Relaxed structures: RbC8

Biaxial strain was applied to RbC8 in the (0001) plane. Positive strain is tensile. The atoms and the rest of the lattice relaxed, so that the only stress is the imposed one.

RbC8 (P6/mmm), -2% biaxial strain in the (0001) plane, relaxed in PBEsol (Quantum ESPRESSO) (doubtful):
{"group": "P6/mmm", "cell": {"a": 4.859, "c": 5.658}, "sites": [["C", "2c", "1/3", "2/3", 0], ["C", "6l", 0.1666, 0.3331, 0], ["Rb", "1b", 0, 0, 0.5]]}

RbC8 (P6/mmm), -1% biaxial strain in the (0001) plane, relaxed in PBEsol (Quantum ESPRESSO):
{"group": "P6/mmm", "cell": {"a": 4.909, "c": 5.626}, "sites": [["C", "2c", "1/3", "2/3", 0], ["C", "6l", 0.1666, 0.3332, 0], ["Rb", "1b", 0, 0, 0.5]]}

RbC8 (P6/mmm), +1% biaxial strain in the (0001) plane, relaxed in PBEsol (Quantum ESPRESSO) (doubtful):
{"group": "P6/mmm", "cell": {"a": 5.008, "c": 5.515}, "sites": [["C", "2c", "1/3", "2/3", 0], ["C", "6l", 0.1668, 0.3336, 0], ["Rb", "1b", 0, 0, 0.5]]}

RbC8 (P6/mmm), +2% biaxial strain in the (0001) plane, relaxed in PBEsol (Quantum ESPRESSO) (doubtful):
{"group": "P6/mmm", "cell": {"a": 5.058, "c": 5.506}, "sites": [["C", "2c", "1/3", "2/3", 0], ["C", "6l", 0.1669, 0.3337, 0], ["Rb", "1b", 0, 0, 0.5]]}

RbC8 (P6/mmm), +2% biaxial strain in the (0001) plane, other dimensions held, relaxed in PBEsol (Quantum ESPRESSO):
{"group": "P6/mmm", "cell": {"a": 5.058, "c": 5.566}, "sites": [["C", "2c", "1/3", "2/3", 0], ["C", "6l", 0.1668, 0.3337, 0], ["Rb", "1b", 0, 0, 0.5]]}
